Crystal record: Ta5Ru3 (P4/mmm)

The starting structure is a calculated one from the Alexandria database (agm005535412).

r2SCAN: meta-GGA DFT (our DFT code), gave the structure
HSE06: hybrid DFT (our DFT code), at the r2SCAN geometry
PBEsol: plane-wave DFT (our DFT code), relaxed for itself
MACE-MPA-0: machine-learned potential, relaxed for itself

Computing times, on virtual CPUs of a shared AMD EPYC server
Method | k-points | One run
r2SCAN (our DFT code) | 12×12×3 | 52 s on 1 CPU
r2SCAN (VASP) | 12×12×3 | not given
PBEsol (our DFT code) | 12×12×3 | 33 s on 1 CPU
r2SCAN+SOC (our DFT code) | 12×12×3 | 70 s on 2 CPUs
HSE06 (our DFT code) | 11×11×3 | 44 s on 8 CPUs
HISS (our DFT code) | 11×11×3 | 52 s on 8 CPUs
MACE-MPA-0 | n/a | under 1 s on 1 CPU
One run is the wall time to compute the 8-atom cell from scratch, at fixed geometry with those k-points, plus any analysis of its bands, orbitals and charges, which differs between methods.

HSE06 tends to make a metal's bands too wide and its moments too large, so a GGA is often nearer to measurement. The density of states is a broadened average over interpolated bands, and can be 20% or more from the value at the Fermi level itself.

The crystal is tetragonal (P4/mmm). Its primitive cell in POSCAR format:
Ta5Ru3
1.0
3.1712 0 0
0 3.1712 0
0 0 12.9566
Ru Ta
3 5
Direct
0 0 0.5
0.5 0.5 0.1216
0.5 0.5 0.8784
0 0 0
0 0 0.2437
0 0 0.7563
0.5 0.5 0.3771
0.5 0.5 0.6229

At 0 K, PBEsol finds it unstable against strain.

Method | Formation energy (eV/atom) | Volume per atom (Å³) | Density of states at E_F (states/eV per atom) | Highest phonon at Γ (cm⁻¹)
r2SCAN | −0.312 | 16.29 | 1.07 | n/a
HSE06 | n/a | n/a | 0.86 | n/a
PBEsol | −0.255 | 16.04 | 1.08 | 194
MACE-MPA-0 | −0.314 | 16.42 | n/a | 178

It has no band gap in r2SCAN, and the states at the Fermi level are mainly Ta d and Ru d. It has none in HSE06 or HISS either.